Relaxed structures: WMo2N3

The Mo and W atoms of WMo2N3 were arranged in different patterns on the sites that they share. All patterns used one cell of 12 atoms with 6 of these sites, and the atoms and the lattice relaxed.

WMo2N3 (C2/m), C2/m order with 33% unlike pairs, unstable to distortion according to a learned potential, relaxed in r2SCAN (VASP):
{"group": "C2/m", "cell": {"a": 12.456, "b": 2.846, "c": 7.558, "beta": 115.86}, "sites": [["Mo", "2a", 0, 0, 0], ["Mo", "2d", 0, 0.5, 0.5], ["Mo", "4i", 0.166, 0.5, 0.3339], ["N", "4i", 0.0265, 0, 0.3039], ["N", "4i", 0.14, 0.5, 0.0267], ["N", "4i", 0.1949, 0.5, 0.6404], ["W", "4i", 0.1659, 0, 0.8313]]}

WMo2N3 (C2/m), C2/m order with 33% unlike pairs, unstable to distortion according to a learned potential, relaxed in PBEsol (VASP):
{"group": "C2/m", "cell": {"a": 12.37, "b": 2.829, "c": 7.508, "beta": 115.79}, "sites": [["Mo", "2a", 0, 0, 0], ["Mo", "2d", 0, 0.5, 0.5], ["Mo", "4i", 0.1661, 0.5, 0.334], ["N", "4i", 0.0267, 0, 0.3041], ["N", "4i", 0.1395, 0.5, 0.0272], ["N", "4i", 0.1949, 0.5, 0.64], ["W", "4i", 0.1661, 0, 0.8317]]}

WMo2N3 (C2/m), C2/m order with 50% unlike pairs, unstable to distortion according to a learned potential, relaxed in r2SCAN (VASP):
{"group": "C2/m", "cell": {"a": 12.457, "b": 2.844, "c": 7.558, "beta": 115.84}, "sites": [["Mo", "4i", 0.1676, 0, 0.3343], ["Mo", "4i", 0.1681, 0.5, 0.835], ["N", "4i", 0.0272, 0.5, 0.3054], ["N", "4i", 0.1372, 0, 0.0277], ["N", "4i", 0.1927, 0, 0.6379], ["W", "2b", 0, 0.5, 0], ["W", "2c", 0, 0, 0.5]]}

WMo2N3 (C2/m), C2/m order with 50% unlike pairs, unstable to distortion according to a learned potential, relaxed in PBEsol (VASP):
{"group": "C2/m", "cell": {"a": 12.371, "b": 2.828, "c": 7.507, "beta": 115.78}, "sites": [["Mo", "4i", 0.1675, 0, 0.3341], ["Mo", "4i", 0.1679, 0.5, 0.8344], ["N", "4i", 0.0274, 0.5, 0.3054], ["N", "4i", 0.1377, 0, 0.0274], ["N", "4i", 0.1932, 0, 0.6378], ["W", "2b", 0, 0.5, 0], ["W", "2c", 0, 0, 0.5]]}

WMo2N3 (Cm), unstable to distortion according to a learned potential, relaxed in PBEsol (VASP):
{"group": "Cm", "cell": {"a": 12.371, "b": 2.829, "c": 7.507, "beta": 115.79}, "sites": [["Mo", "2a", 0.0002, 0, 0.0014], ["Mo", "2a", 0.0009, 0.5, 0.4975], ["Mo", "2a", 0.1671, 0.5, 0.3312], ["Mo", "2a", 0.3344, 0.5, 0.1675], ["N", "2a", 0.0283, 0, 0.3045], ["N", "2a", 0.1392, 0.5, 0.0257], ["N", "2a", 0.1966, 0.5, 0.6405], ["N", "2a", 0.3069, 0, 0.3625], ["N", "2a", 0.36, 0, 0.9692], ["N", "2a", 0.4728, 0.5, 0.6942], ["W", "2a", 0.1665, 0, 0.8331], ["W", "2a", 0.3345, 0, 0.6653]]}
